Relaxed structures: FeGeSi

In FeGeSi, the spins of the Fe atoms were started parallel, alternating in sign from one plane of Fe to the next, or absent. Indices refer to the conventional cell of the ordered crystal (Ima2). On the tetragonal axes of the simpler crystal in which Si and Ge aren't told apart, (001) is of the type {100}, (100) is of the type {001} and (110) is of the type {101}. The atoms, the lattice and the sizes of the moments relaxed in each state.

FeGeSi (Ima2), spins ferromagnetic, relaxed in PBEsol (VASP):
{"group": "Ima2", "cell": {"a": 4.795, "b": 5.679, "c": 5.671}, "sites": [["Fe", "4a", 0, 0, 0.2435], ["Ge", "4b", 0.25, 0.6516, 0.0971], ["Si", "4b", 0.25, 0.1609, 0.9093]]}

FeGeSi (Ima2), spins alternating (001) planes, relaxed in PBEsol (VASP):
{"group": "Ima2", "cell": {"a": 4.793, "b": 5.685, "c": 5.677}, "sites": [["Fe", "4a", 0, 0, 0.7564], ["Ge", "4b", 0.25, 0.1514, 0.4025], ["Si", "4b", 0.25, 0.6603, 0.5912]]}

FeGeSi (Ima2), spins alternating (100) planes, relaxed in PBEsol (VASP):
{"group": "Ima2", "cell": {"a": 4.924, "b": 5.583, "c": 5.574}, "sites": [["Fe", "4a", 0, 0, 0.2436], ["Ge", "4b", 0.25, 0.6537, 0.0948], ["Si", "4b", 0.25, 0.1636, 0.9117]]}

FeGeSi (Ima2), spins alternating (110) planes, relaxed in PBEsol (VASP):
{"group": "Ima2", "cell": {"a": 4.919, "b": 5.586, "c": 5.576}, "sites": [["Fe", "4a", 0, 0, 0.2436], ["Ge", "4b", 0.25, 0.6542, 0.0943], ["Si", "4b", 0.25, 0.164, 0.9121]]}

FeGeSi (Ima2), no spin, relaxed in PBEsol (VASP):
{"group": "Ima2", "cell": {"a": 4.92, "b": 5.585, "c": 5.575}, "sites": [["Fe", "4a", 0, 0, 0.2436], ["Ge", "4b", 0.25, 0.6543, 0.0943], ["Si", "4b", 0.25, 0.164, 0.9121]]}
